Relaxed structures: CdMn3Te4

In CdMn3Te4, the spins of the Mn atoms were started parallel, alternating in sign from one plane of Mn to the next, or absent. Indices refer to the conventional cell of the ordered crystal (P-3m1). The atoms, the lattice and the sizes of the moments relaxed in each state.

CdMn3Te4 (P-3m1), spins ferromagnetic, relaxed in PBE:
{"group": "P-3m1", "cell": {"a": 4.239, "c": 12.709}, "sites": [["Cd", "1b", 0, 0, 0.5], ["Mn", "1a", 0, 0, 0], ["Mn", "2c", 0, 0, 0.2334], ["Te", "2d", "1/3", "2/3", 0.354], ["Te", "2d", "1/3", "2/3", 0.8852]]}

CdMn3Te4 (started in P-3m1), spins alternating (10-10) planes, relaxed in PBE:
{"group": "C2/m", "cell": {"a": 7.356, "b": 4.159, "c": 13.181, "beta": 90.1}, "sites": [["Cd", "2c", 0, 0, 0.5], ["Mn", "2a", 0, 0, 0], ["Mn", "4i", 0.0024, 0, 0.2411], ["Te", "4i", 0.1645, 0.5, 0.8808], ["Te", "4i", 0.168, 0.5, 0.358]]}

CdMn3Te4 (P-3m1), no spin, relaxed in PBE:
{"group": "P-3m1", "cell": {"a": 4.185, "c": 10.846}, "sites": [["Cd", "1b", 0, 0, 0.5], ["Mn", "1a", 0, 0, 0], ["Mn", "2c", 0, 0, 0.2148], ["Te", "2d", "1/3", "2/3", 0.3285], ["Te", "2d", "1/3", "2/3", 0.8884]]}
